Crystal record: Fe2Co2Pt (I4mm)

Fe2Co2Pt was derived from Fe2Co2Ni (I4mm; itself made from Fe by substitution) by replacing Ni by Pt.

Method
We optimised the atoms and lattice with plane-wave LDA in VASP, keeping the symmetry. We then ran rSCAN (VASP) on the result. For comparison we relaxed it with the machine-learned potential MACE-MPA-0.

Computing times, on virtual CPUs of a shared server
Method | k-points | One run
LDA (VASP) | 14×14×14 | 2.3 min on 6 CPUs
rSCAN (VASP) | 14×14×14 | 14 min on 6 CPUs
MACE-MPA-0 | n/a | under 1 s on 1 CPU
One run is the wall time to compute the 5-atom cell from scratch, at fixed geometry with those k-points, plus any analysis of its bands, orbitals and charges, which differs between methods.

The cell's proportions changed by 23% as it relaxed. The density of states is a broadened average over interpolated bands, and can be 20% or more from the value at the Fermi level itself. The spins were started parallel, and another order may lie lower.

Structure
The crystal is tetragonal (I4mm). Its primitive cell in POSCAR format:
Fe2Co2Pt
1.0
0 -2.6967 0
-2.6967 0 0
1.3484 -1.3484 -7.8589
Fe Co Pt
2 2 1
Direct
0.9867 0.0133 0.0266
0.8033 0.1967 0.3935
0.3925 0.6075 0.2149
0.2163 0.7837 0.5674
0.6012 0.3988 0.7976

Properties
Property | Method and value
Formation energy (eV/atom) | LDA gives 0.001, MACE-MPA-0 gives −0.064
Spin moment per atom (μB) | LDA gives 1.69, rSCAN gives 1.93
Volume per atom (Å³) | LDA gives 11.43, MACE-MPA-0 gives 12.52
Bulk modulus (GPa) | MACE-MPA-0 gives 203
Density of states at E_F (states/eV per atom) | LDA gives 0.94, rSCAN gives 0.48

It has no band gap in LDA, and the states at the Fermi level are mainly Co d and Fe d. In Quantum ESPRESSO, LDA gives a density of states at E_F of 0.77 states/eV per atom. The force field EAM has no result, as it relaxes the crystal to another structure.

Stability
At 0 K, MACE-MPA-0 finds no imaginary vibration in a supercell of 80 atoms.